Relaxed structures: Sr2Ti2Sb2OF2

Biaxial strain was applied to Sr2Ti2Sb2OF2 in the (001) plane. Positive strain is tensile. Indices refer to the conventional cell of the ordered crystal (I4/mmm). The atoms and the rest of the lattice relaxed, so that the only stress is the imposed one.

Sr2Ti2Sb2OF2 (I4/mmm), relaxed in optB88-vdW (CP2K):
{"group": "I4/mmm", "cell": {"a": 4.122, "c": 21.183}, "sites": [["F", "4d", 0, 0.5, 0.25], ["O", "2b", 0, 0, 0.5], ["Sb", "4e", 0, 0, 0.0964], ["Sr", "4e", 0, 0, 0.317], ["Ti", "4c", 0, 0.5, 0]]}

Sr2Ti2Sb2OF2 (I4/mmm), -1% biaxial strain in the (001) plane, relaxed in r2SCAN (VASP):
{"group": "I4/mmm", "cell": {"a": 4.064, "c": 21.305}, "sites": [["F", "4d", 0, 0.5, 0.25], ["O", "2b", 0, 0, 0.5], ["Sb", "4e", 0, 0, 0.0954], ["Sr", "4e", 0, 0, 0.3166], ["Ti", "4c", 0, 0.5, 0]]}

Sr2Ti2Sb2OF2 (I4/mmm), -1% biaxial strain in the (001) plane, relaxed in PBEsol (Quantum ESPRESSO):
{"group": "I4/mmm", "cell": {"a": 4.016, "c": 21.141}, "sites": [["F", "4d", 0, 0.5, 0.25], ["O", "2b", 0, 0, 0.5], ["Sb", "4e", 0, 0, 0.0958], ["Sr", "4e", 0, 0, 0.3166], ["Ti", "4c", 0, 0.5, 0]]}

Sr2Ti2Sb2OF2 (I4/mmm), -1% biaxial strain in the (001) plane, relaxed in optB88-vdW (CP2K):
{"group": "I4/mmm", "cell": {"a": 4.081, "c": 21.427}, "sites": [["F", "4d", 0, 0.5, 0.25], ["O", "2b", 0, 0, 0.5], ["Sb", "4e", 0, 0, 0.0961], ["Sr", "4e", 0, 0, 0.3171], ["Ti", "4c", 0, 0.5, 0]]}

Sr2Ti2Sb2OF2 (I4/mmm), +1% biaxial strain in the (001) plane, relaxed in r2SCAN (VASP):
{"group": "I4/mmm", "cell": {"a": 4.146, "c": 20.851}, "sites": [["F", "4d", 0, 0.5, 0.25], ["O", "2b", 0, 0, 0.5], ["Sb", "4e", 0, 0, 0.096], ["Sr", "4e", 0, 0, 0.3163], ["Ti", "4c", 0, 0.5, 0]]}

Sr2Ti2Sb2OF2 (I4/mmm), +1% biaxial strain in the (001) plane, relaxed in PBEsol (Quantum ESPRESSO):
{"group": "I4/mmm", "cell": {"a": 4.097, "c": 20.647}, "sites": [["F", "4d", 0, 0.5, 0.25], ["O", "2b", 0, 0, 0.5], ["Sb", "4e", 0, 0, 0.0965], ["Sr", "4e", 0, 0, 0.3164], ["Ti", "4c", 0, 0.5, 0]]}

Sr2Ti2Sb2OF2 (I4/mmm), +1% biaxial strain in the (001) plane, relaxed in optB88-vdW (CP2K):
{"group": "I4/mmm", "cell": {"a": 4.163, "c": 20.944}, "sites": [["F", "4d", 0, 0.5, 0.25], ["O", "2b", 0, 0, 0.5], ["Sb", "4e", 0, 0, 0.0968], ["Sr", "4e", 0, 0, 0.317], ["Ti", "4c", 0, 0.5, 0]]}

Sr2Ti2Sb2OF2 (I4/mmm), +2% biaxial strain in the (001) plane, relaxed in r2SCAN (VASP):
{"group": "I4/mmm", "cell": {"a": 4.188, "c": 20.625}, "sites": [["F", "4d", 0, 0.5, 0.25], ["O", "2b", 0, 0, 0.5], ["Sb", "4e", 0, 0, 0.0963], ["Sr", "4e", 0, 0, 0.3161], ["Ti", "4c", 0, 0.5, 0]]}

Sr2Ti2Sb2OF2 (I4/mmm), +2% biaxial strain in the (001) plane, relaxed in PBEsol (Quantum ESPRESSO):
{"group": "I4/mmm", "cell": {"a": 4.138, "c": 20.406}, "sites": [["F", "4d", 0, 0.5, 0.25], ["O", "2b", 0, 0, 0.5], ["Sb", "4e", 0, 0, 0.0969], ["Sr", "4e", 0, 0, 0.3163], ["Ti", "4c", 0, 0.5, 0]]}

Sr2Ti2Sb2OF2 (I4/mmm), +2% biaxial strain in the (001) plane, relaxed in optB88-vdW (CP2K):
{"group": "I4/mmm", "cell": {"a": 4.205, "c": 20.709}, "sites": [["F", "4d", 0, 0.5, 0.25], ["O", "2b", 0, 0, 0.5], ["Sb", "4e", 0, 0, 0.0971], ["Sr", "4e", 0, 0, 0.3168], ["Ti", "4c", 0, 0.5, 0]]}

Sr2Ti2Sb2OF2 (I4/mmm), +2% biaxial strain in the (001) plane, other dimensions held, relaxed in r2SCAN (VASP):
{"group": "I4/mmm", "cell": {"a": 4.188, "c": 21.077}, "sites": [["F", "4d", 0, 0.5, 0.25], ["O", "2b", 0, 0, 0.5], ["Sb", "4e", 0, 0, 0.0951], ["Sr", "4e", 0, 0, 0.3158], ["Ti", "4c", 0, 0.5, 0]]}

Sr2Ti2Sb2OF2 (I4/mmm), +2% biaxial strain in the (001) plane, other dimensions held, relaxed in PBEsol (Quantum ESPRESSO):
{"group": "I4/mmm", "cell": {"a": 4.138, "c": 20.894}, "sites": [["F", "4d", 0, 0.5, 0.25], ["O", "2b", 0, 0, 0.5], ["Sb", "4e", 0, 0, 0.0955], ["Sr", "4e", 0, 0, 0.3159], ["Ti", "4c", 0, 0.5, 0]]}

Sr2Ti2Sb2OF2 (I4/mmm), +2% biaxial strain in the (001) plane, other dimensions held, relaxed in optB88-vdW (CP2K):
{"group": "I4/mmm", "cell": {"a": 4.205, "c": 21.186}, "sites": [["F", "4d", 0, 0.5, 0.25], ["O", "2b", 0, 0, 0.5], ["Sb", "4e", 0, 0, 0.0959], ["Sr", "4e", 0, 0, 0.3165], ["Ti", "4c", 0, 0.5, 0]]}
